Relaxed structures: PtTe2

One point defect at a time was put into PtTe2: Pt vacancy; Te-on-Pt antisite; Pt interstitial. The perfect cell has 27 atoms. Its lattice was held, and the atoms relaxed.

A neutral Pt vacancy in PtTe2 (P-3m1), 27-atom cell, relaxed in PBEsol (VASP):
{"group": "R-3m", "cell": {"a": 12.134, "c": 15.367}, "sites": [["Pt", "6c", 0, 0, 0.3335], ["Pt", "18f", 0, 0.3345, 0], ["Te", "18h", 0.1015, 0.5508, 0.5751], ["Te", "18h", 0.111, 0.2219, 0.5784], ["Te", "18h", 0.1111, 0.2222, 0.2462]]}

A neutral Te-on-Pt antisite in PtTe2 (P-3m1), 27-atom cell, relaxed in PBEsol (VASP):
{"group": "R-3m", "cell": {"a": 12.134, "c": 15.367}, "sites": [["Pt", "6c", 0, 0, 0.3335], ["Pt", "18f", 0, 0.3359, 0], ["Te", "3a", 0, 0, 0], ["Te", "18h", 0.0907, 0.5454, 0.5715], ["Te", "18h", 0.1101, 0.2201, 0.5764], ["Te", "18h", 0.111, 0.222, 0.2461]]}
